Monoclinic Zr3Nb3CN5 from first principles

Zr3Nb3CN5 was modelled from Ta3Nb3CN5 (Cm; itself made from NbN by substitution) by replacing Ta by Zr.

How was it computed?
The geometry is from PBEsol (VASP, 520 eV cutoff) under symmetry constraints. Values from the machine-learned potential PET-OMAD-S follow a separate relaxation.

Computing times, on virtual CPUs of a shared server
Method | k-points | One run
PBEsol (VASP) | 10×10×4 | 3 min on 4 CPUs
r2SCAN (VASP) | 10×10×4 | 4.1 min on 8 CPUs
PET-OMAD-S | n/a | under 1 s on 1 CPU
One run is the wall time to compute the 12-atom cell from scratch, at fixed geometry with those k-points, plus any analysis of its bands, orbitals and charges, which differs between methods.

The density of states is a broadened average over interpolated bands, and can be 20% or more from the value at the Fermi level itself. The formation energy's elemental references include diamond-cubic C.

What does the calculation predict?
Method | Formation energy (eV/atom) | Volume per atom (Å³) | Bulk modulus (GPa) | Density of states within 0.4 eV of E_F (states/eV per atom)
PBEsol | −1.451 | 11.20 | n/a | 0.35
PET-OMAD-S | −1.477 | 11.18 | 255 | n/a

It has no band gap in PBEsol, and the states at the Fermi level are mainly Nb d and Zr d.

What is known of its stability?
At 0 K, PET-OMAD-S finds no imaginary vibration in a supercell of 24 atoms.

Where are the atoms?
The crystal is monoclinic (Cm). Its primitive cell in POSCAR format:
Zr3Nb3CN5
1.0
-3.086 0 0
1.543 6.0764 -0.1248
0 -2.6575 -7.1145
C N Nb Zr
1 5 3 3
Direct
0.4996 0.9991 0.4985
0.8352 0.6704 0.1635
0.9964 0.9928 0.9959
0.1688 0.3376 0.8343
0.3394 0.6788 0.6853
0.6609 0.3218 0.3222
0.8089 0.6178 0.8676
0.529 0.0579 0.8007
0.4694 0.9388 0.193
0.1911 0.3823 0.1346
0.14 0.2799 0.5287
0.8614 0.7228 0.4757